Relaxed structures: InAl3AsSb3

In InAl3AsSb3, every Al atom was replaced by B or Ga. Each began in the structure of InAl3AsSb3, and the atoms and the lattice relaxed within its symmetry.

InAl3AsSb3 (Amm2), relaxed in PBEsol (VASP):
{"group": "Amm2", "cell": {"a": 4.354, "b": 8.668, "c": 12.265}, "sites": [["Al", "2a", 0, 0, 0.5011], ["Al", "4e", 0.5, 0.2389, 0.2455], ["As", "2b", 0.5, 0, 0.1329], ["In", "2a", 0, 0, 0.0079], ["Sb", "2b", 0.5, 0, 0.6263], ["Sb", "4d", 0, 0.2418, 0.3704]]}

InAl3AsSb3 (Amm2), relaxed in LDA (GPAW):
{"group": "Amm2", "cell": {"a": 4.303, "b": 8.57, "c": 12.12}, "sites": [["Al", "2a", 0, 0, 0.5011], ["Al", "4e", 0.5, 0.2395, 0.2456], ["As", "2b", 0.5, 0, 0.1326], ["In", "2a", 0, 0, 0.0077], ["Sb", "2b", 0.5, 0, 0.6262], ["Sb", "4d", 0, 0.2421, 0.3706]]}

InAl3AsSb3 (Amm2), relaxed in r2SCAN+D3(BJ) (VASP):
{"group": "Amm2", "cell": {"a": 4.342, "b": 8.645, "c": 12.248}, "sites": [["Al", "2a", 0, 0, 0.5008], ["Al", "4e", 0.5, 0.2388, 0.2454], ["As", "2b", 0.5, 0, 0.1336], ["In", "2a", 0, 0, 0.0081], ["Sb", "2b", 0.5, 0, 0.6261], ["Sb", "4d", 0, 0.2417, 0.3703]]}

InAl3AsSb3 (Amm2), relaxed in TM (VASP):
{"group": "Amm2", "cell": {"a": 4.338, "b": 8.632, "c": 12.228}, "sites": [["Al", "2a", 0, 0, 0.501], ["Al", "4e", 0.5, 0.2391, 0.2453], ["As", "2b", 0.5, 0, 0.1336], ["In", "2a", 0, 0, 0.0083], ["Sb", "2b", 0.5, 0, 0.6262], ["Sb", "4d", 0, 0.2419, 0.3701]]}

InB3AsSb3 (Amm2), relaxed in PBEsol (VASP):
{"group": "Amm2", "cell": {"a": 3.825, "b": 7.744, "c": 11.071}, "sites": [["As", "2b", 0.5, 0, 0.1533], ["B", "2a", 0, 0, 0.4965], ["B", "4e", 0.5, 0.2343, 0.247], ["In", "2a", 0, 0, 0.0079], ["Sb", "2b", 0.5, 0, 0.6216], ["Sb", "4d", 0, 0.2268, 0.3634]]}

InB3AsSb3 (Amm2), relaxed in LDA (GPAW):
{"group": "Amm2", "cell": {"a": 3.779, "b": 7.655, "c": 10.937}, "sites": [["As", "2b", 0.5, 0, 0.1531], ["B", "2a", 0, 0, 0.4965], ["B", "4e", 0.5, 0.2347, 0.2472], ["In", "2a", 0, 0, 0.0074], ["Sb", "2b", 0.5, 0, 0.6217], ["Sb", "4d", 0, 0.2266, 0.3634]]}

InB3AsSb3 (Amm2), relaxed in TM (VASP):
{"group": "Amm2", "cell": {"a": 3.808, "b": 7.717, "c": 11.051}, "sites": [["As", "2b", 0.5, 0, 0.1543], ["B", "2a", 0, 0, 0.4964], ["B", "4e", 0.5, 0.2353, 0.2467], ["In", "2a", 0, 0, 0.0082], ["Sb", "2b", 0.5, 0, 0.6214], ["Sb", "4d", 0, 0.2267, 0.3631]]}

InGa3AsSb3 (Amm2), relaxed in LDA (GPAW):
{"group": "Amm2", "cell": {"a": 4.277, "b": 8.535, "c": 12.073}, "sites": [["As", "2b", 0.5, 0, 0.1332], ["Ga", "2a", 0, 0, 0.4997], ["Ga", "4e", 0.5, 0.2412, 0.2461], ["In", "2a", 0, 0, 0.0087], ["Sb", "2b", 0.5, 0, 0.6248], ["Sb", "4d", 0, 0.2426, 0.3706]]}

InGa3AsSb3 (Amm2), relaxed in r2SCAN+D3(BJ) (VASP):
{"group": "Amm2", "cell": {"a": 4.315, "b": 8.618, "c": 12.191}, "sites": [["As", "2b", 0.5, 0, 0.1337], ["Ga", "2a", 0, 0, 0.5], ["Ga", "4e", 0.5, 0.2395, 0.2457], ["In", "2a", 0, 0, 0.0087], ["Sb", "2b", 0.5, 0, 0.6253], ["Sb", "4d", 0, 0.2416, 0.3705]]}

InGa3AsSb3 (Amm2), held on the lattice of InAl3AsSb3, relaxed in r2SCAN (VASP):
{"group": "Amm2", "cell": {"a": 4.363, "b": 8.687, "c": 12.307}, "sites": [["As", "2b", 0.5, 0, 0.1337], ["Ga", "2a", 0, 0, 0.4999], ["Ga", "4e", 0.5, 0.2399, 0.246], ["In", "2a", 0, 0, 0.0088], ["Sb", "2b", 0.5, 0, 0.6248], ["Sb", "4d", 0, 0.2416, 0.3704]]}

InGa3AsSb3 (Amm2), held on the lattice of InAl3AsSb3, relaxed in PBEsol (VASP):
{"group": "Amm2", "cell": {"a": 4.354, "b": 8.668, "c": 12.265}, "sites": [["As", "2b", 0.5, 0, 0.1335], ["Ga", "2a", 0, 0, 0.5001], ["Ga", "4e", 0.5, 0.2401, 0.246], ["In", "2a", 0, 0, 0.0088], ["Sb", "2b", 0.5, 0, 0.6249], ["Sb", "4d", 0, 0.2419, 0.3704]]}

InGa3AsSb3 (Amm2), held on the lattice of InAl3AsSb3, relaxed in LDA (GPAW):
{"group": "Amm2", "cell": {"a": 4.303, "b": 8.571, "c": 12.12}, "sites": [["As", "2b", 0.5, 0, 0.133], ["Ga", "2a", 0, 0, 0.4999], ["Ga", "4e", 0.5, 0.241, 0.2462], ["In", "2a", 0, 0, 0.0087], ["Sb", "2b", 0.5, 0, 0.6248], ["Sb", "4d", 0, 0.2424, 0.3706]]}
